Relaxed structures: MgCdZn4O6

One point defect at a time was put into MgCdZn4O6: Zn vacancy (site 1 of 4); Zn vacancy (site 2 of 4). The perfect cell has 36 atoms. Its lattice was held, and the atoms relaxed.

MgCdZn4O6 (P3m1), relaxed in PBE (VASP):
{"group": "P3m1", "cell": {"a": 3.331, "c": 16.315}, "sites": [["Cd", "1c", "2/3", "1/3", 0.6717], ["Mg", "1a", 0, 0, 0.8447], ["O", "1a", 0, 0, 0.2896], ["O", "1a", 0, 0, 0.6101], ["O", "1a", 0, 0, 0.9666], ["O", "1c", "2/3", "1/3", 0.1286], ["O", "1c", "2/3", "1/3", 0.4506], ["O", "1c", "2/3", "1/3", 0.8094], ["Zn", "1a", 0, 0, 0.1668], ["Zn", "1a", 0, 0, 0.4887], ["Zn", "1c", "2/3", "1/3", 0.0059], ["Zn", "1c", "2/3", "1/3", 0.3278]]}

A neutral Zn vacancy (site 1 of 4) in MgCdZn4O6 (P3m1), 36-atom cell, spin-polarized, relaxed in PBE (VASP):
{"group": "P31m", "cell": {"a": 5.77, "c": 16.315}, "sites": [["Cd", "3c", 0, 0.3303, 0.3288], ["Mg", "1a", 0, 0, 0.1546], ["Mg", "2b", "1/3", "2/3", 0.1563], ["O", "1a", 0, 0, 0.0325], ["O", "1a", 0, 0, 0.3928], ["O", "1a", 0, 0, 0.6948], ["O", "2b", "1/3", "2/3", 0.0356], ["O", "2b", "1/3", "2/3", 0.3896], ["O", "2b", "1/3", "2/3", 0.7087], ["O", "3c", 0, 0.3321, 0.1922], ["O", "3c", 0, 0.3374, 0.5485], ["O", "3c", 0, 0.3825, 0.8747], ["Zn", "1a", 0, 0, 0.5147], ["Zn", "2b", "1/3", "2/3", 0.5107], ["Zn", "2b", "1/3", "2/3", 0.8315], ["Zn", "3c", 0, 0.3311, 0.6731], ["Zn", "3c", 0, 0.3333, 0.9928]]}

A neutral Zn vacancy (site 2 of 4) in MgCdZn4O6 (P3m1), 36-atom cell, spin-polarized, relaxed in PBE (VASP):
{"group": "P31m", "cell": {"a": 5.77, "c": 16.315}, "sites": [["Cd", "1a", 0, 0, 0.3248], ["Cd", "2b", "1/3", "2/3", 0.3307], ["Mg", "3c", 0, 0.6631, 0.1556], ["O", "1a", 0, 0, 0.1888], ["O", "1a", 0, 0, 0.5519], ["O", "1a", 0, 0, 0.8556], ["O", "2b", "1/3", "2/3", 0.196], ["O", "2b", "1/3", "2/3", 0.5488], ["O", "2b", "1/3", "2/3", 0.8683], ["O", "3c", 0, 0.599, 0.0376], ["O", "3c", 0, 0.6626, 0.7084], ["O", "3c", 0, 0.6721, 0.3914], ["Zn", "1a", 0, 0, 0.6757], ["Zn", "2b", "1/3", "2/3", 0.6717], ["Zn", "2b", "1/3", "2/3", 0.9905], ["Zn", "3c", 0, 0.6694, 0.512], ["Zn", "3c", 0, 0.6701, 0.8333]]}
